Relaxed structures: CaIn2

The amount of Pb in strained CaIn2 was varied, by putting it in place of one In atom in cells of 24 and 6 atoms. In each cell the atoms and the lattice normal to the strained plane relaxed.

CaIn2 (Cmcm), under +1% of biaxial strain in the (10-10) plane, relaxed in PBEsol (VASP):
{"group": "Cmcm", "cell": {"a": 4.923, "b": 8.392, "c": 7.714}, "sites": [["Ca", "4c", 0, 0.0022, 0.75], ["In", "8f", 0, 0.3328, 0.0481]]}

Pb substituting for In in CaIn2 (Cmcm), under +1% of biaxial strain in the (10-10) plane, 6.25% Pb, relaxed in PBEsol (VASP):
24
Lattice="-4.9231 -7.714 -0.0007 4.9231 -7.714 -0.0007 4.9231 0.0008 8.4668" pbc="T T T"
Ca -0.01 -13.478 -0.001
Ca 0.01 -5.764 0
In 2.462 -11.812 1.407
Pb -2.462 -7.341 1.41
In 2.462 -7.338 1.397
In 2.462 -4.225 1.414
In -0.016 -11.226 2.822
In 0.016 -3.512 2.823
In 0.068 -8.113 2.858
In 4.855 -8.113 2.858
Ca 2.462 -9.7 4.233
Ca 2.462 -5.796 4.244
Ca 2.462 -1.927 4.229
Ca 2.462 -13.483 4.253
In 4.925 -11.931 5.646
In 4.921 -4.217 5.647
In -0.013 -7.334 5.656
In 4.936 -7.334 5.656
In 2.462 -8.113 6.976
In 2.462 -3.495 7.039
In 2.462 -11.229 7.061
In 7.385 -8.081 7.053
Ca 4.922 -9.64 8.451
Ca 4.924 -1.926 8.452

Pb substituting for In in CaIn2 (Cmcm), under +1% of biaxial strain in the (10-10) plane, 6.25% Pb, relaxed in vdW-DF-C09 (SIESTA):
24
Lattice="-4.9231 -7.714 -0.0003 4.9231 -7.714 -0.0003 4.9231 0.0003 8.501" pbc="T T T"
In 2.462 -11.819 1.413
Pb -2.462 -7.343 1.415
In 2.462 -7.329 1.4
In 2.462 -4.227 1.419
In -0.016 -11.222 2.835
In 0.016 -3.508 2.835
In 0.071 -8.12 2.873
In 4.852 -8.12 2.873
Ca 2.462 -13.483 4.267
Ca 2.462 -9.704 4.253
Ca 2.462 -5.797 4.258
Ca 2.462 -1.927 4.25
In 4.925 -11.934 5.669
In -0.014 -7.327 5.679
In 4.937 -7.327 5.679
In 4.921 -4.221 5.669
In 2.462 -8.121 7.001
In 2.462 -11.224 7.091
In 7.385 -8.088 7.083
In 2.462 -3.49 7.069
Ca 4.914 -13.476 8.498
Ca 4.921 -9.638 8.49
Ca 4.932 -5.762 8.498
Ca 4.926 -1.924 8.49

Pb substituting for In in CaIn2 (Cmcm), under +1% of biaxial strain in the (10-10) plane, 25% Pb, relaxed in PBEsol (VASP):
6
Lattice="2.4616 -0.0028 4.4025 -2.4616 -0.0028 4.4025 0 -7.714 0.0053" pbc="T T T"
Ca 0 -1.953 0.034
In 0 -3.576 2.947
In 0 -0.445 2.953
Pb 0 -7.34 5.861
In 0 -4.076 5.862
Ca 0 -5.769 8.774

Pb substituting for In in CaIn2 (Cmcm), under +1% of biaxial strain in the (10-10) plane, 25% Pb, relaxed in r2SCAN (VASP):
6
Lattice="2.4616 -0.0049 4.4988 -2.4616 -0.0049 4.4988 0 -7.714 0.009" pbc="T T T"
Ca 0 -1.947 0.062
In 0 -3.545 3.015
In 0 -0.422 3.031
Pb 0 -7.355 5.983
In 0 -4.118 5.988
Ca 0 -5.784 8.94

Pb substituting for In in CaIn2 (Cmcm), under +1% of biaxial strain in the (10-10) plane, 25% Pb, relaxed in vdW-DF-C09 (SIESTA):
6
Lattice="2.4616 -0.0058 4.4442 -2.4616 -0.0058 4.4442 0 -7.714 0.0105" pbc="T T T"
Ca 0 -1.951 0.051
In 0 -3.577 2.981
In 0 -0.453 2.99
Pb 0 -7.341 5.915
In 0 -4.084 5.915
Ca 0 -5.77 8.844
